Crystal record: Cd4HgO5 (C2/m)

The starting structure is a calculated one from the Alexandria database (agm006125172).

r2SCAN: meta-GGA DFT (our DFT code), gave the structure
PBEsol: plane-wave DFT (our DFT code), relaxed for itself
MACE-MPA-0: machine-learned potential, relaxed for itself

Computing times, on virtual CPUs of a shared AMD EPYC server
Method | k-points | One run
r2SCAN (our DFT code) | 10×10×10 | 2.6 min on 2 CPUs
r2SCAN (VASP) | 10×10×10 | not given
PBEsol (our DFT code) | 10×10×10 | 91 s on 2 CPUs
r2SCAN+D3(BJ) (our DFT code) | 10×10×10 | 2.3 min on 4 CPUs
HSE06 (our DFT code) | 10×10×10 | 2.7 min on 16 CPUs
MACE-MPA-0 | n/a | under 1 s on 1 CPU
One run is the wall time to compute the 10-atom cell from scratch, at fixed geometry with those k-points, plus any analysis of its bands, orbitals and charges, which differs between methods.

The density of states is a broadened average over interpolated bands, and can be 20% or more from the value at the Fermi level itself.

The crystal is monoclinic (C2/m). Its primitive cell in extended XYZ format, in Å:
10
Lattice="0 -3.3492 0 -5.5622 1.6746 0.005 -1.4931 1.6746 -7.134" pbc="T T T"
O -3.528 1.675 -3.565
O -6.054 0 -4.947
O -1.001 0 -2.182
O -3.095 0 -6.377
O -3.96 0 -0.752
Cd -2.492 -1.675 -1.437
Cd -4.563 1.675 -5.692
Cd -5.026 0 -2.842
Cd -2.029 0 -4.287
Hg 0 0 0

Formation energy (eV/atom): r2SCAN gives −1.047, PBEsol gives −0.894, MACE-MPA-0 gives −0.969
Volume per atom (Å³): r2SCAN gives 13.29, PBEsol gives 13.15, MACE-MPA-0 gives 13.93
Bulk modulus (GPa): PBEsol gives 143, MACE-MPA-0 gives 121
Density of states at E_F (states/eV per atom): r2SCAN gives 0.26, PBEsol gives 0.29
Shear modulus (GPa): PBEsol gives 34, MACE-MPA-0 gives 27
Debye temperature from elasticity (K): PBEsol gives 275, MACE-MPA-0 gives 248
Highest phonon at Γ (cm⁻¹): PBEsol gives 400, MACE-MPA-0 gives 387

It has no band gap in r2SCAN, and the states at the Fermi level are mainly O p.

At 0 K, PBEsol finds no imaginary vibration at the zone centre.